Relaxed structures: Cu3Si2

One point defect at a time was put into Cu3Si2: Si vacancy; Cu vacancy (next to 6 Cu and 6 Si); Si-on-Cu antisite (next to 6 Cu and 6 Si). The perfect cell has 35 atoms. Its lattice was held, and the atoms relaxed.

Cu3Si2 (R-3m), relaxed in PBEsol:
{"group": "R-3m", "cell": {"a": 2.681, "c": 29.284}, "sites": [["Cu", "3a", 0, 0, 0], ["Cu", "6c", 0, 0, 0.2011], ["Si", "6c", 0, 0, 0.4005]]}

Cu3Si2 (R-3m), relaxed in r2SCAN+D4:
{"group": "R-3m", "cell": {"a": 2.667, "c": 29.293}, "sites": [["Cu", "3a", 0, 0, 0], ["Cu", "6c", 0, 0, 0.2012], ["Si", "6c", 0, 0, 0.4005]]}

A neutral Si vacancy in Cu3Si2 (R-3m), 35-atom cell, relaxed in r2SCAN:
{"group": "R3", "cell": {"a": 7.096, "c": 29.403}, "sites": [["Cu", "3a", 0, 0, 0.1444], ["Cu", "3a", 0, 0, 0.3436], ["Cu", "3a", 0, 0, 0.9402], ["Cu", "9b", 0.0425, 0.8037, 0.8101], ["Cu", "9b", 0.0464, 0.8088, 0.6091], ["Cu", "9b", 0.0503, 0.8126, 0.0106], ["Cu", "9b", 0.1383, 0.4282, 0.9412], ["Cu", "9b", 0.1384, 0.4254, 0.142], ["Cu", "9b", 0.1435, 0.4301, 0.3441], ["Si", "3a", 0, 0, 0.743], ["Si", "9b", 0.0477, 0.8106, 0.409], ["Si", "9b", 0.0626, 0.8067, 0.2101], ["Si", "9b", 0.1401, 0.4109, 0.5433], ["Si", "9b", 0.1462, 0.4285, 0.7424]]}

A neutral Si vacancy in Cu3Si2 (R-3m), 35-atom cell, relaxed in PBEsol:
{"group": "R3", "cell": {"a": 7.093, "c": 29.284}, "sites": [["Cu", "3a", 0, 0, 0.3688], ["Cu", "3a", 0, 0, 0.5731], ["Cu", "3a", 0, 0, 0.7721], ["Cu", "9b", 0.0437, 0.8048, 0.2387], ["Cu", "9b", 0.0462, 0.8101, 0.0376], ["Cu", "9b", 0.0495, 0.8121, 0.439], ["Cu", "9b", 0.1393, 0.4281, 0.3698], ["Cu", "9b", 0.1399, 0.4271, 0.5707], ["Cu", "9b", 0.1433, 0.4298, 0.7726], ["Si", "3a", 0, 0, 0.1715], ["Si", "9b", 0.0475, 0.81, 0.8375], ["Si", "9b", 0.0623, 0.8068, 0.6387], ["Si", "9b", 0.1404, 0.4118, 0.9719], ["Si", "9b", 0.1454, 0.4288, 0.171]]}

A neutral Si vacancy in Cu3Si2 (R-3m), 35-atom cell, relaxed in r2SCAN+D4:
{"group": "R3", "cell": {"a": 7.055, "c": 29.293}, "sites": [["Cu", "3a", 0, 0, 0.5135], ["Cu", "3a", 0, 0, 0.7128], ["Cu", "3a", 0, 0, 0.9169], ["Cu", "9b", 0.0437, 0.2385, 0.5826], ["Cu", "9b", 0.0463, 0.2404, 0.3817], ["Cu", "9b", 0.0469, 0.2367, 0.1797], ["Cu", "9b", 0.1374, 0.7096, 0.7137], ["Cu", "9b", 0.1427, 0.7132, 0.9148], ["Cu", "9b", 0.1457, 0.7166, 0.5132], ["Si", "3a", 0, 0, 0.1142], ["Si", "9b", 0.0504, 0.2381, 0.7814], ["Si", "9b", 0.062, 0.2552, 0.9806], ["Si", "9b", 0.14, 0.7288, 0.3137], ["Si", "9b", 0.1438, 0.7142, 0.1148]]}

A neutral Cu vacancy (next to 6 Cu and 6 Si) in Cu3Si2 (R-3m), 35-atom cell, relaxed in r2SCAN:
{"group": "R-3", "cell": {"a": 7.096, "c": 29.403}, "sites": [["Cu", "6c", 0, 0, 0.2019], ["Cu", "18f", 0.0431, 0.8055, 0.4647], ["Cu", "18f", 0.046, 0.807, 0.8674], ["Cu", "18f", 0.0519, 0.8109, 0.6667], ["Si", "6c", 0, 0, 0.4004], ["Si", "18f", 0.0428, 0.8163, 0.0657], ["Si", "18f", 0.047, 0.8058, 0.2668]]}

A neutral Cu vacancy (next to 6 Cu and 6 Si) in Cu3Si2 (R-3m), 35-atom cell, relaxed in PBEsol:
{"group": "R-3", "cell": {"a": 7.093, "c": 29.284}, "sites": [["Cu", "6c", 0, 0, 0.2016], ["Cu", "18f", 0.0423, 0.805, 0.4648], ["Cu", "18f", 0.0462, 0.8069, 0.8674], ["Cu", "18f", 0.0519, 0.8111, 0.6667], ["Si", "6c", 0, 0, 0.4005], ["Si", "18f", 0.0432, 0.8167, 0.0655], ["Si", "18f", 0.0483, 0.8073, 0.2667]]}

A neutral Cu vacancy (next to 6 Cu and 6 Si) in Cu3Si2 (R-3m), 35-atom cell, relaxed in r2SCAN+D4:
{"group": "R-3", "cell": {"a": 7.055, "c": 29.293}, "sites": [["Cu", "6c", 0, 0, 0.2018], ["Cu", "18f", 0.0432, 0.2375, 0.4647], ["Cu", "18f", 0.046, 0.239, 0.8674], ["Cu", "18f", 0.052, 0.2412, 0.6667], ["Si", "6c", 0, 0, 0.4004], ["Si", "18f", 0.0429, 0.2267, 0.0657], ["Si", "18f", 0.047, 0.2409, 0.2667]]}

A neutral Si-on-Cu antisite (next to 6 Cu and 6 Si) in Cu3Si2 (R-3m), 35-atom cell, relaxed in r2SCAN:
{"group": "R-3", "cell": {"a": 7.096, "c": 29.403}, "sites": [["Cu", "6c", 0, 0, 0.201], ["Cu", "18f", 0.0433, 0.81, 0.6666], ["Cu", "18f", 0.049, 0.8125, 0.8682], ["Cu", "18f", 0.0524, 0.8134, 0.4659], ["Si", "3a", 0, 0, 0], ["Si", "6c", 0, 0, 0.4009], ["Si", "18f", 0.0415, 0.8062, 0.2662], ["Si", "18f", 0.0522, 0.8021, 0.0675]]}

A neutral Si-on-Cu antisite (next to 6 Cu and 6 Si) in Cu3Si2 (R-3m), 35-atom cell, relaxed in PBEsol:
{"group": "R-3", "cell": {"a": 7.093, "c": 29.284}, "sites": [["Cu", "6c", 0, 0, 0.2011], ["Cu", "18f", 0.0435, 0.8099, 0.6667], ["Cu", "18f", 0.0489, 0.8124, 0.8679], ["Cu", "18f", 0.0528, 0.8139, 0.466], ["Si", "3a", 0, 0, 0], ["Si", "6c", 0, 0, 0.4009], ["Si", "18f", 0.0415, 0.8057, 0.2662], ["Si", "18f", 0.0518, 0.8023, 0.0678]]}

A neutral Si-on-Cu antisite (next to 6 Cu and 6 Si) in Cu3Si2 (R-3m), 35-atom cell, relaxed in r2SCAN+D4:
{"group": "R-3", "cell": {"a": 7.055, "c": 29.293}, "sites": [["Cu", "6c", 0, 0, 0.201], ["Cu", "18f", 0.0438, 0.2339, 0.6666], ["Cu", "18f", 0.0489, 0.2367, 0.8681], ["Cu", "18f", 0.0521, 0.2389, 0.4659], ["Si", "3a", 0, 0, 0], ["Si", "6c", 0, 0, 0.4009], ["Si", "18f", 0.042, 0.2355, 0.2662], ["Si", "18f", 0.0519, 0.2492, 0.0675]]}
